Relaxed structures: In7N2PAs4

One point defect at a time was put into In7N2PAs4: N vacancy (site 1 of 2); As vacancy (site 4 of 4); P interstitial. The perfect cell has 28 atoms. Its lattice was held, and the atoms relaxed.

A neutral N vacancy (site 1 of 2) in In7N2PAs4 (Imm2), 28-atom cell, relaxed in r2SCAN:
27
Lattice="4.0895 4.0911 0 4.0895 -4.0911 0 -2.0447 -2.0456 -19.8975" pbc="T T T"
In 2.093 -4.149 -18.357
In 1.991 -0.057 -18.359
P 4.086 -0.01 -16.915
P -0.001 -0.036 -16.828
In -0.002 -2.086 -15.362
In 4.086 -2.034 -15.383
N 2.047 -2.046 -14.377
N 6.127 -2.04 -14.381
In 2.051 -4.091 -13.361
In 2.033 0.005 -13.376
As 4.096 -4.027 -11.763
As 4.078 0.068 -11.779
In 0.006 -1.976 -10.178
In 4.077 -1.966 -10.183
As 2.043 -1.972 -8.555
As 6.13 -1.846 -8.595
In 2.041 0.159 -7.081
In 6.133 0.129 -6.861
As 4.18 -3.905 -5.359
As 3.994 0.186 -5.361
In 3.962 -1.865 -3.729
In 4.212 2.225 -3.73
N 2.042 -2.222 -2.7
In 6.132 -0.349 -2.12
In 2.042 -0.788 -1.136
As 4.276 -0.061 -0.111
As 7.988 -0.059 -0.111

A neutral N vacancy (site 1 of 2) in In7N2PAs4 (Imm2), 28-atom cell, relaxed in PBEsol:
27
Lattice="4.0749 4.0768 0 4.0749 -4.0768 0 -2.0374 -2.0384 -19.8228" pbc="T T T"
In 2.087 -4.125 -18.297
In 1.983 -0.047 -18.301
P 4.071 -0.006 -16.865
P -0.001 -0.037 -16.77
In -0.002 -2.081 -15.311
In 4.072 -2.024 -15.337
N 2.041 -2.039 -14.329
N 6.104 -2.031 -14.333
In 2.045 -4.077 -13.315
In 2.025 0.005 -13.336
As 4.084 -4.014 -11.718
As 4.061 0.069 -11.737
In 0.008 -1.972 -10.136
In 4.062 -1.959 -10.144
As 6.108 -1.813 -8.557
As 2.037 -1.984 -8.512
In 2.032 0.162 -7.077
In 6.11 0.131 -6.791
As 4.186 -3.895 -5.324
As 3.957 0.183 -5.326
In 3.946 -1.863 -3.701
In 4.2 2.214 -3.701
N 2.035 -2.225 -2.678
In 6.111 -0.364 -2.142
In 2.035 -0.8 -1.103
As 4.285 -0.052 -0.125
As 7.935 -0.049 -0.125

A neutral As vacancy (site 4 of 4) in In7N2PAs4 (Imm2), 28-atom cell, relaxed in r2SCAN:
27
Lattice="4.0895 4.0911 0 4.0895 -4.0911 0 -2.0447 -2.0456 -19.8975" pbc="T T T"
In 2.028 -4.025 -18.332
In 2.03 0.066 -18.337
P 4.075 -3.989 -16.806
P 4.073 0.106 -16.813
In -0.016 -1.928 -15.266
In 4.074 -1.936 -15.275
N 2.045 -1.91 -14.202
N 6.103 -1.909 -14.202
In 1.911 -3.942 -13.242
In 2.147 0.149 -13.243
As -0.015 -0.095 -11.694
In 4.075 1.416 -10.661
In 4.075 -2.411 -9.804
As 1.804 -2.071 -8.679
As 2.256 2.02 -8.679
In 2.023 -0.008 -7.012
In 6.126 -0.008 -7.012
As 4.074 -4.085 -5.392
As 4.075 -0.029 -5.401
In 4.074 2.041 -3.776
In 4.075 -2.046 -3.749
N 2.024 -2.034 -2.726
N 6.125 -2.034 -2.724
In 2.03 0.011 -1.675
In 6.119 0.013 -1.676
As 4.074 -4.03 -0.058
As 4.075 0.057 -0.058

A neutral As vacancy (site 4 of 4) in In7N2PAs4 (Imm2), 28-atom cell, relaxed in PBEsol:
27
Lattice="4.0749 4.0768 0 4.0749 -4.0768 0 -2.0374 -2.0384 -19.8228" pbc="T T T"
In 2.022 -4.009 -18.251
In 2.023 0.066 -18.258
P 4.061 -3.978 -16.731
P 4.058 0.108 -16.736
In -0.016 -1.924 -15.19
In 4.06 -1.929 -15.207
N 2.04 -1.903 -14.13
N 6.079 -1.903 -14.13
In 1.951 -3.93 -13.17
In 2.093 0.146 -13.17
As -0.015 -0.14 -11.577
In 4.06 1.298 -10.678
In 4.06 -2.358 -9.744
As 1.746 -2.039 -8.683
As 2.3 2.037 -8.683
In 2.005 0.023 -7.014
In 6.115 0.023 -7.014
As 4.06 -4.066 -5.382
As 4.06 -0.034 -5.411
In 4.059 2.028 -3.777
In 4.06 -2.033 -3.741
N 2.015 -2.025 -2.722
N 6.105 -2.025 -2.721
In 2.02 0.012 -1.673
In 6.099 0.014 -1.674
As 4.059 -4.013 -0.051
As 4.061 0.057 -0.054

A neutral P interstitial in In7N2PAs4 (Imm2), 28-atom cell, spin-polarized, relaxed in r2SCAN:
29
Lattice="4.0895 4.0911 0 4.0895 -4.0911 0 -2.0447 -2.0456 -19.8975" pbc="T T T"
In 1.99 -4.213 -18.61
In 1.907 0.038 -18.563
P 4.01 -0.058 -17.191
P -0.112 -0.116 -17.032
In 3.689 -2.09 -15.719
In 0.261 -2.202 -15.626
N 1.996 -1.982 -14.395
P 5.696 -1.596 -14.345
N 2.777 1.374 -14.323
In 2.23 -0.278 -13.131
In 2.066 -3.637 -13.021
As 0.124 0.115 -11.643
As 4.146 0.075 -11.433
In -0.071 -1.89 -9.998
In 4.223 -2.015 -9.94
As 2.059 -2.01 -8.502
As 6.184 -1.993 -8.305
In 2.084 -0.029 -6.845
In 6.106 0.11 -6.827
As 0.006 0.005 -5.321
As 4.087 0.001 -5.244
In 4.081 -2.078 -3.721
In 4.04 2.075 -3.723
N 2.017 -2.051 -2.782
N 6.104 -2.054 -2.737
In 2.061 -0.025 -1.794
In 6.054 0.013 -1.801
As 4.049 4.036 -0.316
As 4.058 -0.026 -0.161

A neutral P interstitial in In7N2PAs4 (Imm2), 28-atom cell, spin-polarized, relaxed in PBEsol:
29
Lattice="4.0749 4.0768 0 4.0749 -4.0768 0 -2.0374 -2.0384 -19.8228" pbc="T T T"
In 1.967 -4.21 -18.537
In 1.887 0.04 -18.476
P 3.986 -0.088 -17.108
P -0.13 -0.143 -16.966
In 0.271 -2.216 -15.575
In 3.671 -2.125 -15.648
P 5.706 -1.518 -14.376
N 1.986 -1.962 -14.341
N 2.787 1.427 -14.222
In 2.215 -0.255 -13.104
In 2.044 -3.596 -12.958
As 4.199 -3.945 -11.616
As 4.117 0.054 -11.392
In -0.074 -1.875 -9.99
In 4.22 -2.022 -9.885
As 2.043 -2.007 -8.489
As 2.109 2.093 -8.267
In 2.083 -0.04 -6.825
In 6.075 0.12 -6.798
As 0.008 0.002 -5.312
As 4.07 -0.005 -5.215
In 4.069 -2.083 -3.699
In 4.026 2.07 -3.705
N 2.011 -2.049 -2.769
N 6.084 -2.052 -2.72
In 2.067 -0.029 -1.784
In 6.027 0.008 -1.792
As 4.038 4.01 -0.316
As 4.048 -0.028 -0.139
